Computed properties of La3ScCo4Ge2Si2 (I4mm)

La3ScCo4Ge2Si2 was modelled from La2Co2GeSi (P4mm) by replacing 25% of the La by Sc in an ordered pattern.

Method
The geometry is from r2SCAN (500 eV cutoff) under symmetry constraints. Values from PBEsol and the machine-learned potential MACE-MPA-0 follow a separate relaxation.

Computing times, on virtual CPUs of a shared AMD EPYC server
Method | k-points | One run
r2SCAN | 6×6×6 | 2.9 min on 1 CPU
PBEsol | 6×6×6 | 1.7 min on 1 CPU
r2SCAN+rVV10 | 6×6×6 | 1.7 min on 1 CPU
MACE-MPA-0 | n/a | under 1 s on 1 CPU
One run is the wall time to compute the 12-atom cell from scratch, at fixed geometry with those k-points, plus any analysis of its bands, orbitals and charges, which differs between methods.

The properties listed below are for a state with no moment on Co. The density of states is a broadened average over interpolated bands, and can be 20% or more from the value at the Fermi level itself.

Properties
Property | r2SCAN | PBEsol | MACE-MPA-0
Formation energy (eV/atom) | −0.599 | −0.682 | −0.649
Volume per atom (Å³) | 19.54 | 18.46 | 19.24
Bulk modulus (GPa) | 57 | 70 | 64
Density of states within 0.4 eV of E_F (states/eV per atom) | 0.53 | 0.83 | n/a
Shear modulus (GPa) | 38 | 33 | 34
Debye temperature from elasticity (K) | 298 | 277 | 283

It has no band gap in r2SCAN.

Stability
At 0 K, PBEsol finds no imaginary vibration at the zone centre.

Structure
data_La3ScCo4Ge2Si2
_symmetry_space_group_name_H-M 'I4mm'
_symmetry_Int_Tables_number 107
_cell_length_a 5.542
_cell_length_b 5.542
_cell_length_c 15.267
_cell_angle_alpha 90
_cell_angle_beta 90
_cell_angle_gamma 90
loop_
_atom_site_label
_atom_site_fract_x
_atom_site_fract_y
_atom_site_fract_z
Si1 0 0.5 0.4301
Co1 0.2499 0.2499 0.3505
Ge1 0 0 0.2643
Ge2 0 0 0.7627
Sc1 0 0 0.9705
La1 0 0 0.5057
La2 0 0.5 0.1849